Relaxed structures: Sc3RhAu2

One point defect at a time was put into Sc3RhAu2: Sc vacancy (next to 4 Au, 4 Rh and 6 Sc); Rh vacancy; Au-on-Rh antisite. The perfect cell has 24 atoms. Its lattice was held, and the atoms relaxed.

A neutral Sc vacancy (next to 4 Au, 4 Rh and 6 Sc) in Sc3RhAu2 (P4/mmm), 24-atom cell, relaxed in r2SCAN:
{"group": "I4mm", "cell": {"a": 6.608, "c": 20.267}, "sites": [["Au", "8c", 0.2332, 0.2332, 0.4124], ["Au", "8c", 0.2358, 0.2358, 0.0889], ["Rh", "8c", 0.2366, 0.2366, 0.751], ["Sc", "2a", 0, 0, 0.305], ["Sc", "2a", 0, 0, 0.509], ["Sc", "2a", 0, 0, 0.6721], ["Sc", "2a", 0, 0, 0.8307], ["Sc", "2a", 0, 0, 0.9957], ["Sc", "4b", 0, 0.5, 0.0009], ["Sc", "4b", 0, 0.5, 0.1741], ["Sc", "4b", 0, 0.5, 0.3281]]}

A neutral Sc vacancy (next to 4 Au, 4 Rh and 6 Sc) in Sc3RhAu2 (P4/mmm), 24-atom cell, relaxed in PBEsol:
{"group": "I4mm", "cell": {"a": 6.555, "c": 20.105}, "sites": [["Au", "8c", 0.2322, 0.2322, 0.4122], ["Au", "8c", 0.2333, 0.2333, 0.0896], ["Rh", "8c", 0.2363, 0.2363, 0.7508], ["Sc", "2a", 0, 0, 0.3045], ["Sc", "2a", 0, 0, 0.5098], ["Sc", "2a", 0, 0, 0.6715], ["Sc", "2a", 0, 0, 0.8309], ["Sc", "2a", 0, 0, 0.9948], ["Sc", "4b", 0, 0.5, 0.0011], ["Sc", "4b", 0, 0.5, 0.1741], ["Sc", "4b", 0, 0.5, 0.3279]]}

A neutral Rh vacancy in Sc3RhAu2 (P4/mmm), 24-atom cell, relaxed in r2SCAN:
{"group": "I4/mmm", "cell": {"a": 6.608, "c": 20.267}, "sites": [["Au", "4e", 0, 0, 0.1655], ["Au", "4e", 0, 0, 0.3367], ["Au", "8g", 0, 0.5, 0.1627], ["Rh", "2a", 0, 0, 0], ["Rh", "4c", 0, 0.5, 0], ["Sc", "8f", 0.25, 0.25, 0.25], ["Sc", "16m", 0.2496, 0.2496, 0.0766]]}

A neutral Rh vacancy in Sc3RhAu2 (P4/mmm), 24-atom cell, relaxed in PBEsol:
{"group": "I4/mmm", "cell": {"a": 6.555, "c": 20.105}, "sites": [["Au", "4e", 0, 0, 0.1645], ["Au", "4e", 0, 0, 0.336], ["Au", "8g", 0, 0.5, 0.1628], ["Rh", "2a", 0, 0, 0], ["Rh", "4c", 0, 0.5, 0], ["Sc", "8f", 0.25, 0.25, 0.25], ["Sc", "16m", 0.25, 0.25, 0.4235]]}

A neutral Au-on-Rh antisite in Sc3RhAu2 (P4/mmm), 24-atom cell, relaxed in r2SCAN:
{"group": "I4/mmm", "cell": {"a": 6.608, "c": 20.267}, "sites": [["Au", "2b", 0, 0, 0.5], ["Au", "4e", 0, 0, 0.1659], ["Au", "4e", 0, 0, 0.3341], ["Au", "8g", 0, 0.5, 0.1613], ["Rh", "2a", 0, 0, 0], ["Rh", "4c", 0, 0.5, 0], ["Sc", "8f", 0.25, 0.25, 0.25], ["Sc", "16m", 0.2457, 0.2457, 0.0781]]}

A neutral Au-on-Rh antisite in Sc3RhAu2 (P4/mmm), 24-atom cell, relaxed in PBEsol:
{"group": "I4/mmm", "cell": {"a": 6.555, "c": 20.105}, "sites": [["Au", "2b", 0, 0, 0.5], ["Au", "4e", 0, 0, 0.1658], ["Au", "4e", 0, 0, 0.3349], ["Au", "8g", 0, 0.5, 0.162], ["Rh", "2a", 0, 0, 0], ["Rh", "4c", 0, 0.5, 0], ["Sc", "8f", 0.25, 0.25, 0.25], ["Sc", "16m", 0.2455, 0.2455, 0.0781]]}
